Crystal record: Cs2Na2MgCd3Sb4 (Cm)

Cs2Na2MgCd3Sb4 was modelled from CsNaCd2Sb2 (P-3m1) by replacing 25% of the Cd by Mg in an ordered pattern.

We optimised the atoms and lattice with plane-wave r2SCAN in VASP, keeping the symmetry. We then ran the hybrid HSE06 (VASP) on the result. For comparison we relaxed it with PBEsol (VASP) and the machine-learned potential SevenNet-0.

Computing times, on virtual CPUs of a shared AMD EPYC server
Method | k-points | One run
r2SCAN (VASP) | 6×6×6 | not given
r2SCAN (GPAW) | 6×6×6 | 23 min on 8 CPUs
PBEsol (VASP) | 6×6×6 | not given
HSE06 (VASP) | 3×3×3 | not given
SevenNet-0 | n/a | under 1 s on 1 CPU
One run is the wall time to compute the 12-atom cell from scratch, at fixed geometry with those k-points, plus any analysis of its bands, orbitals and charges, which differs between methods.

Spin-orbit coupling is left out of the properties listed below, though the crystal holds Sb.

The crystal is monoclinic (Cm). Its primitive cell in extended XYZ format, in Å:
12
Lattice="-4.2075 0 2.4292 -4.2257 0.037 -7.3192 0.0292 -9.6535 4.9089" pbc="T T T"
Na -4.088 -4.858 -2.222
Na -4.325 -4.706 2.226
Mg -1.369 -6.016 2.487
Cd -5.605 -6.589 0.009
Cd -7.012 -3.603 -2.428
Cd -2.812 -3.137 -0.012
Sb -5.612 -2.888 -4.863
Sb -5.635 -2.668 -0.043
Sb -2.8 -6.758 4.866
Sb -2.759 -6.827 0.08
Cs -8.422 0.018 -4.871
Cs -4.23 0.006 -2.469

Band gap (eV): r2SCAN gives 0.51, HSE06 gives 0.79, PBEsol gives 0.11
Formation energy (eV/atom): r2SCAN gives −0.525, PBEsol gives −0.390, SevenNet-0 gives −0.428
Volume per atom (Å³): r2SCAN gives 32.97, PBEsol gives 31.67, SevenNet-0 gives 35.08
Bulk modulus (GPa): SevenNet-0 gives 17

In r2SCAN the gap is nearly direct in this ordered cell; the valence edge is mainly Sb p; the conduction edge is mainly Cd s and Sb s.

At 0 K, SevenNet-0 finds no imaginary vibration in a supercell of 48 atoms.